Relaxed structures: ScIn4GaN6

One point defect at a time was put into ScIn4GaN6: In vacancy (site 1 of 2); Ga-on-In antisite (site 1 of 2). The perfect cell has 36 atoms. Its lattice was held, and the atoms relaxed.

ScIn4GaN6 (P3), relaxed in HSE06:
{"group": "P3", "cell": {"a": 6.021, "c": 5.549}, "sites": [["Ga", "1c", "2/3", "1/3", 0.9998], ["In", "1b", "1/3", "2/3", 0.9978], ["In", "3d", 0.3393, 0.0076, 0.5], ["N", "1a", 0, 0, 0.3724], ["N", "1b", "1/3", "2/3", 0.3866], ["N", "1c", "2/3", "1/3", 0.3521], ["N", "3d", 0.35, 0.0238, 0.8912], ["Sc", "1a", 0, 0, 0.9979]]}

ScIn4GaN6 (P3), relaxed in PBEsol:
{"group": "P3", "cell": {"a": 6.016, "c": 5.55}, "sites": [["Ga", "1c", "2/3", "1/3", 0.9996], ["In", "1b", "1/3", "2/3", 0.9976], ["In", "3d", 0.339, 0.0078, 0.5006], ["N", "1a", 0, 0, 0.3701], ["N", "1b", "1/3", "2/3", 0.3865], ["N", "1c", "2/3", "1/3", 0.3512], ["N", "3d", 0.3497, 0.0246, 0.8919], ["Sc", "1a", 0, 0, 0.9973]]}

ScIn4GaN6 (P3), relaxed in r2SCAN+rVV10:
{"group": "P3", "cell": {"a": 6.019, "c": 5.547}, "sites": [["Ga", "1c", "2/3", "1/3", 0.0003], ["In", "1b", "1/3", "2/3", 0.0025], ["In", "3d", 0.3394, 0.3314, 0.4997], ["N", "1a", 0, 0, 0.6285], ["N", "1b", "1/3", "2/3", 0.6131], ["N", "1c", "2/3", "1/3", 0.6493], ["N", "3d", 0.3508, 0.3258, 0.1081], ["Sc", "1a", 0, 0, 0.0028]]}

A neutral In vacancy (site 1 of 2) in ScIn4GaN6 (P3), 36-atom cell, spin-polarized, relaxed in HSE06:
35
Lattice="6.0211 0 5.549 -3.0106 5.2144 5.549 -3.0106 -5.2144 5.549" pbc="T T T"
N -0.004 0.003 3.51
In -2.96 -1.735 5.548
Ga 2.974 1.68 5.515
Ga -0.006 -3.469 5.559
In 2.995 -1.735 5.573
Sc -0.006 0.005 5.584
Ga -3.014 1.751 5.627
In -0.036 3.479 5.598
N -1.893 -3.526 6.123
N 3.983 0.12 6.128
N 0.897 -1.817 6.177
N -2.038 0.126 6.187
N 1.119 1.704 6.171
N -2.1 3.375 6.181
In -1.967 -3.549 8.263
In 4.045 0.049 8.27
In -2.017 0.096 8.341
In 1.032 1.783 8.323
In -2.047 3.457 8.34
In 0.972 -1.749 8.358
N 3.024 -1.697 8.94
N -2.789 -1.75 9.028
N -0.017 3.501 8.963
N -0.025 -3.478 9.117
N 0.003 0.041 9.063
N 2.929 1.572 9.242
N -3.024 1.762 9.157
Sc -0.022 0.044 11.153
N 0.919 -1.856 11.426
N -2.06 0.128 11.699
N 1.12 1.727 11.721
In -1.973 0.032 13.875
In 1.019 1.698 13.895
N -0.012 0.021 14.558
Sc 0.004 -0.028 16.549

A neutral In vacancy (site 1 of 2) in ScIn4GaN6 (P3), 36-atom cell, spin-polarized, relaxed in PBEsol:
35
Lattice="6.0163 0 5.5504 -3.0082 5.2103 5.5504 -3.0082 -5.2103 5.5504" pbc="T T T"
N 0.006 -0.007 3.521
Ga 2.989 1.698 5.54
In -0.036 3.466 5.55
Ga -0.003 -3.471 5.567
In -2.988 -1.738 5.584
In 2.996 -1.734 5.585
Sc -0.001 -0.004 5.591
Ga -3.01 1.744 5.595
N -1.89 -3.537 6.132
N 3.991 0.122 6.144
N 0.897 -1.824 6.187
N -2.028 0.129 6.171
N 1.12 1.694 6.154
N -2.103 3.375 6.178
In -1.983 -3.521 8.286
In -2.024 0.07 8.33
In 4.035 0.078 8.303
In 1.058 1.783 8.311
In -2.037 3.446 8.338
In 0.975 -1.748 8.375
N -2.848 -1.745 8.99
N 3.031 -1.706 8.955
N 0.005 0.046 9.046
N -0.012 3.488 8.975
N -0.013 -3.491 9.127
N 2.941 1.614 9.229
N -3.012 1.752 9.167
Sc -0.011 0.024 11.133
Sc 3.013 5.18 11.068
N 0.903 -1.839 11.428
N -2.051 0.12 11.687
N 1.122 1.714 11.718
In -1.998 0.014 13.846
In 1.046 1.715 13.88
N -0.044 0.073 14.592

A neutral In vacancy (site 1 of 2) in ScIn4GaN6 (P3), 36-atom cell, spin-polarized, relaxed in r2SCAN:
35
Lattice="6.0334 0 5.563 -3.0167 5.2251 5.563 -3.0167 -5.2251 5.563" pbc="T T T"
N -0.002 -0.001 3.525
Ga 2.985 1.689 5.537
Ga -0.006 -3.478 5.575
In -2.976 -1.739 5.576
In 3.001 -1.739 5.591
Sc -0.006 0.003 5.601
Ga -3.019 1.755 5.628
In -0.038 3.482 5.596
N -1.894 -3.542 6.136
N 3.995 0.124 6.143
N 0.895 -1.828 6.196
N -2.042 0.133 6.196
N 1.126 1.704 6.18
N -2.109 3.38 6.194
In -1.977 -3.551 8.287
In 4.051 0.064 8.298
In 1.046 1.789 8.342
In 0.974 -1.752 8.385
In -2.024 0.091 8.359
In -2.051 3.461 8.36
N -2.816 -1.754 9.035
N 3.034 -1.702 8.967
N -0.017 3.506 8.989
N -0.024 -3.49 9.149
N 0.004 0.044 9.085
N -3.028 1.764 9.189
N 2.946 1.599 9.262
Sc -0.018 0.037 11.181
N 0.914 -1.861 11.46
N -2.065 0.13 11.722
N 1.129 1.728 11.747
In -1.985 0.027 13.899
In 1.031 1.707 13.924
N -0.014 0.023 14.593
Sc 0.005 -0.033 16.604

A neutral In vacancy (site 1 of 2) in ScIn4GaN6 (P3), 36-atom cell, spin-polarized, relaxed in r2SCAN+rVV10:
35
Lattice="6.0189 0 5.5467 -3.0094 5.2125 5.5467 -3.0094 -5.2125 5.5467" pbc="T T T"
N -0.001 -0.001 3.516
Ga 2.978 1.686 5.525
Ga -0.006 -3.47 5.559
In -2.971 -1.734 5.567
In 2.992 -1.735 5.576
Sc -0.006 0.003 5.588
Ga -3.01 1.754 5.61
In -0.039 3.473 5.575
N -1.891 -3.537 6.113
N 3.989 0.122 6.12
N 0.892 -1.824 6.18
N -2.037 0.136 6.178
N 1.122 1.701 6.162
N -2.104 3.374 6.176
In -1.975 -3.543 8.261
In -2.02 0.09 8.337
In 4.044 0.066 8.272
In 1.045 1.786 8.319
In -2.046 3.454 8.335
In 0.971 -1.745 8.363
N 3.027 -1.696 8.943
N -2.827 -1.75 8.998
N -0.018 3.499 8.963
N -0.024 -3.48 9.123
N 0.004 0.045 9.066
N 2.946 1.606 9.23
N -3.021 1.761 9.163
Sc -0.017 0.035 11.162
N 0.912 -1.859 11.442
N -2.063 0.128 11.686
N 1.128 1.726 11.712
In -1.982 0.027 13.858
In 1.03 1.704 13.883
N -0.003 0.003 14.53
Sc 0.008 -0.038 16.547

A neutral Ga-on-In antisite (site 1 of 2) in ScIn4GaN6 (P3), 36-atom cell, relaxed in HSE06:
36
Lattice="6.0211 0 5.549 -3.0106 5.2144 5.549 -3.0106 -5.2144 5.549" pbc="T T T"
N 0 0.003 3.492
Ga -0.003 -3.48 5.551
In -3.031 -1.741 5.594
In 3.01 -1.739 5.564
Sc -0.003 0.003 5.564
Ga 3.017 1.749 5.586
N -1.892 -3.526 6.149
N -2.044 0.137 6.139
N 3.999 0.12 6.147
N 1.117 1.713 6.148
N 0.907 -1.827 6.156
N -2.103 3.4 6.168
In -1.988 -3.473 8.328
In 0.978 -1.767 8.322
In -2.042 0.028 8.322
In 4.006 0.068 8.328
In 1.065 1.748 8.329
In -2.037 3.448 8.331
N -3.148 -1.739 8.894
N 3.016 -1.739 8.967
N -0.001 0.001 9.05
N -0.003 3.478 8.959
N -3.011 1.736 9.145
N 3.082 1.863 9.086
N 0.003 -3.473 9.16
In -3.037 -1.736 11.075
Sc 0.007 -0.017 11.148
Ga 3.024 1.768 11.068
N -2.039 0.116 11.697
N 1.135 1.7 11.686
N 0.914 -1.838 11.853
Ga 0.982 -1.775 13.858
In -1.999 0.024 13.877
In 1.047 1.702 13.869
N 0.074 -0.13 14.506
Sc 0.011 -0.022 16.618

A neutral Ga-on-In antisite (site 1 of 2) in ScIn4GaN6 (P3), 36-atom cell, relaxed in PBEsol:
36
Lattice="6.0163 0 5.5504 -3.0082 5.2103 5.5504 -3.0082 -5.2103 5.5504" pbc="T T T"
N 0 0.003 3.504
Ga -0.003 -3.477 5.554
In -3.029 -1.739 5.596
In 3.007 -1.737 5.567
Sc -0.003 0.004 5.568
Ga 3.015 1.75 5.589
N -1.89 -3.529 6.146
N -2.038 0.141 6.136
N 4 0.125 6.144
N 1.116 1.707 6.145
N 0.9 -1.823 6.153
N -2.108 3.402 6.164
In -1.986 -3.472 8.327
In 0.975 -1.764 8.321
In -2.038 0.028 8.32
In 4.004 0.068 8.327
In 1.064 1.743 8.328
In -2.037 3.447 8.329
N -3.15 -1.738 8.894
N 3.014 -1.739 8.969
N -0.003 3.475 8.961
N -0.002 0.001 9.065
N 3.081 1.864 9.091
N 0.003 -3.471 9.169
N -3.009 1.734 9.152
In -3.034 -1.732 11.077
Ga 3.021 1.767 11.07
Sc 0.008 -0.019 11.153
N -2.032 0.121 11.697
N 1.134 1.692 11.684
N 0.908 -1.835 11.859
Ga 0.98 -1.774 13.86
In -1.994 0.026 13.879
In 1.045 1.697 13.87
N 0.078 -0.137 14.52
Sc 0.01 -0.02 16.622

A neutral Ga-on-In antisite (site 1 of 2) in ScIn4GaN6 (P3), 36-atom cell, relaxed in r2SCAN:
36
Lattice="6.0334 0 5.563 -3.0167 5.2251 5.563 -3.0167 -5.2251 5.563" pbc="T T T"
N 0.001 0.004 3.505
Ga -0.003 -3.487 5.565
In -3.038 -1.744 5.609
In 3.015 -1.742 5.579
Sc -0.003 0.003 5.579
Ga 3.023 1.754 5.601
N -1.891 -3.536 6.161
N 0.904 -1.834 6.168
N -2.049 0.144 6.15
N 4.007 0.126 6.159
N 1.124 1.715 6.161
N -2.112 3.405 6.181
In -1.991 -3.48 8.348
In 0.979 -1.771 8.341
In -2.046 0.029 8.341
In 4.014 0.071 8.348
In 1.07 1.751 8.349
In -2.043 3.454 8.351
N -3.162 -1.743 8.912
N 3.023 -1.743 8.989
N -0.003 3.485 8.981
N -0.002 0.001 9.078
N 3.091 1.872 9.114
N 0.003 -3.48 9.192
N -3.017 1.739 9.176
In -3.043 -1.738 11.102
Ga 3.03 1.773 11.094
Sc 0.008 -0.019 11.178
N -2.043 0.122 11.725
N 1.142 1.701 11.711
N 0.911 -1.846 11.888
Ga 0.982 -1.779 13.891
In -2.002 0.026 13.911
In 1.05 1.703 13.902
N 0.078 -0.137 14.543
Sc 0.012 -0.022 16.658

A neutral Ga-on-In antisite (site 1 of 2) in ScIn4GaN6 (P3), 36-atom cell, relaxed in r2SCAN+rVV10:
36
Lattice="6.0189 0 5.5467 -3.0094 5.2125 5.5467 -3.0094 -5.2125 5.5467" pbc="T T T"
N 0.001 0.004 3.495
Ga -0.003 -3.479 5.549
In -3.031 -1.74 5.593
In 3.008 -1.738 5.564
Sc -0.003 0.003 5.565
Ga 3.016 1.75 5.585
N -1.887 -3.527 6.142
N 0.901 -1.83 6.149
N -2.045 0.143 6.131
N 3.997 0.126 6.14
N 1.121 1.712 6.142
N -2.107 3.397 6.162
In -1.986 -3.472 8.324
In 0.976 -1.767 8.317
In -2.041 0.028 8.316
In 4.004 0.071 8.324
In 1.067 1.746 8.325
In -2.038 3.446 8.327
N -3.154 -1.739 8.885
N 3.016 -1.739 8.962
N -0.003 3.477 8.954
N -0.002 0.001 9.052
N -3.01 1.735 9.149
N 3.084 1.868 9.087
N 0.003 -3.471 9.166
In -3.036 -1.734 11.07
Sc 0.008 -0.02 11.148
Ga 3.023 1.769 11.061
N -2.039 0.122 11.69
N 1.14 1.697 11.676
N 0.909 -1.843 11.853
Ga 0.98 -1.775 13.851
In -1.997 0.027 13.871
In 1.047 1.699 13.862
N 0.078 -0.137 14.5
Sc 0.011 -0.022 16.611
